MgHgSeTe (P3m1)

MgHgSeTe was modelled from CdHgSeTe (P3m1; itself made from CdSe by substitution) by replacing Cd by Mg.

How was it computed?
PBE: plane-wave DFT (VASP), gave the structure
HSE06: hybrid DFT (our DFT code), at the PBE geometry
PET-OMat-S: machine-learned potential, relaxed for itself
r2SCAN: meta-GGA DFT (our DFT code), relaxed for itself

Computing times, on virtual CPUs of a shared Intel Xeon (Granite Rapids) server
Method | k-points | One run
PBE (VASP) | 7×7×4 | not given
r2SCAN (our DFT code) | 7×7×4 | 26 s on 1 CPU
HSE06 (our DFT code) | 4×4×2 | 91 s on 1 CPU
PET-OMat-S | n/a | under 1 s on 1 CPU
One run is the wall time to compute the 4-atom cell from scratch, at fixed geometry with those k-points, plus any analysis of its bands, orbitals and charges, which differs between methods.

Spin-orbit coupling is left out of the properties listed below, though the crystal holds Hg and Te.

What does the calculation predict?
Property | PBE | HSE06 | PET-OMat-S | r2SCAN
Band gap (eV) | 0.24 | 0.99 | n/a | 0.72
Formation energy (eV/atom) | −0.620 | n/a | −0.623 | n/a
Volume per atom (Å³) | 31.92 | n/a | 31.91 | 30.99
Bulk modulus (GPa) | 37 | n/a | 37 | 42
Shear modulus (GPa) | 13 | n/a | 14 | 14
Debye temperature from elasticity (K) | 163 | n/a | 165 | 169
Highest TO phonon at Γ (cm⁻¹) | 233 | n/a | 233 | 246

The PBE gap is so narrow that the bands may be crossed or inverted.

What is known of its stability?
At 0 K, PBE finds no imaginary vibration at the zone centre.

Where are the atoms?
The crystal is trigonal (P3m1). Its primitive cell in JSON:
{"lattice_angstrom": [[4.4908, 0.0, 0.0], [-2.2454, 3.8891, 0.0], [0.0, 0.0, 7.3097]], "species": ["Se", "Mg", "Te", "Hg"], "fractional": [[0.0, 0.0, 0.8913], [0.6667, 0.3333, 0.9758], [0.6667, 0.3333, 0.3663], [0.0, 0.0, 0.5184]]}

Mg has 3 Se at 2.67 and 1 Te at 2.85 Å; Hg has 1 Se at 2.73 and 3 Te at 2.82 Å.